Crystal record: WVSi4 (P4/nmm)

This crystal was derived from WMoSi4 (P4/nmm; itself made from WSi2 by substitution) by replacing Mo by V.

How was it computed?
We optimised the atoms and lattice with plane-wave r2SCAN, keeping the symmetry. For comparison we relaxed it with the hybrid HSE06.

Computing times, on virtual CPUs of a shared AMD EPYC server
Method | k-points | One run
r2SCAN | 11×11×2 | 53 s on 1 CPU
r2SCAN+SOC | 11×11×2 | 1.7 min on 1 CPU
HSE06 | 10×10×2 | 54 s on 4 CPUs
HSE03 | 10×10×2 | 50 s on 4 CPUs
PBEsol+DMFT (w2dynamics) | 12×12×2 | not given
One run is the wall time to compute the 12-atom cell from scratch, at fixed geometry with those k-points, plus any analysis of its bands, orbitals and charges, which differs between methods. DMFT's k-points and times are for primitive cells, which can have fewer atoms, and one run covers its bands and all the iterations of its loop.

The resistivity is only the part that phonons cause in a perfect, ordered crystal, by the Boltzmann equation with harmonic phonons and no thermal expansion. In tests, half of 74 compounds measured 1.1 to 2 times r2SCAN's value, or 1.2 to 2.1 times PBEsol's, in part from their defects. A quarter measured more, carbides often several times as much, and a few about a third less than was computed. Spin-orbit coupling is left out, and can matter with W: in tests with Ta, W, Re, Ir and Pt, leaving it out put the resistivity 4 to 36% low. The mean over directions is the inverse of the mean conductivity, and is near a polycrystal's value. HSE06 tends to make a metal's bands too wide and its moments too large, so a GGA is often nearer to measurement.

What does the calculation predict?
Formation energy (eV/atom): r2SCAN gives −0.357, HSE06 gives −0.417
Volume per atom (Å³): r2SCAN gives 13.01, HSE06 gives 12.92
Resistivity from phonons at 300 K (mean over directions), in μΩ cm: r2SCAN gives 18.4

It has no band gap in r2SCAN, and the states at the Fermi level are mainly V d and W d. It has none in HSE06 or HSE03 either. Dynamical mean-field theory (PBEsol+DMFT in w2dynamics; U = 4.9 eV and J = 0.64 eV on V d) describes the paramagnet at 600 K. Such results depend on U and J. The paramagnet is a Fermi liquid. It has a mass enhancement of 1.1 and no large unscreened d moment.

What is known of its stability?
At 0 K, r2SCAN finds no imaginary vibration in a supercell of 384 atoms.

Where are the atoms?
{"space_group": "P4/nmm (No. 129, origin choice 1)", "abc_angstrom": [3.169, 3.169, 15.54], "angles": [90, 90, 90], "sites": [["Si", "2c", 0, 0.5, 0.2874], ["Si", "2c", 0, 0.5, 0.4571], ["Si", "2c", 0.5, 0, 0.2027], ["Si", "2c", 0.5, 0, 0.0417], ["V", "2c", 0, 0.5, 0.1238], ["W", "2c", 0.5, 0, 0.3739]]}